Relaxed structures: MgB2TiO6

The amount of Cu in MgB2TiO6 was varied, by putting it in place of one Mg atom in cells of 70 and 40 atoms. In each cell the atoms and the lattice relaxed.

Cu substituting for Mg in MgB2TiO6 (R-3), 14.3% Cu, spin-polarized, relaxed in PBEsol (VASP):
{"group": "R-3", "cell": {"a": 12.315, "c": 14.493}, "sites": [["B", "6c", 0, 0, 0.2457], ["B", "18f", 0.0468, 0.2376, 0.9137], ["B", "18f", 0.048, 0.2383, 0.4205], ["Cu", "3a", 0, 0, 0], ["Mg", "18f", 0.0476, 0.2377, 0.6668], ["O", "18f", 0.0007, 0.682, 0.58], ["O", "18f", 0.0317, 0.8901, 0.5801], ["O", "18f", 0.0325, 0.5723, 0.4199], ["O", "18f", 0.0464, 0.5561, 0.0868], ["O", "18f", 0.0488, 0.9204, 0.2462], ["O", "18f", 0.062, 0.9036, 0.9139], ["O", "18f", 0.0628, 0.5853, 0.753], ["Ti", "3b", 0, 0, 0.5], ["Ti", "18f", 0.0475, 0.238, 0.1662]]}

Cu substituting for Mg in MgB2TiO6 (R-3), 25% Cu, spin-polarized, relaxed in PBEsol (VASP):
{"group": "R-3", "cell": {"a": 9.305, "c": 14.477}, "sites": [["B", "6c", 0, 0, 0.2459], ["B", "18f", 0.0006, 0.5011, 0.753], ["Cu", "3a", 0, 0, 0], ["Mg", "9e", 0, 0.5, 0], ["O", "18f", 0.0084, 0.1526, 0.7535], ["O", "18f", 0.0088, 0.6532, 0.753], ["O", "18f", 0.0134, 0.189, 0.086], ["O", "18f", 0.0235, 0.8421, 0.58], ["Ti", "3b", 0, 0, 0.5], ["Ti", "9d", 0, 0.5, 0.5]]}
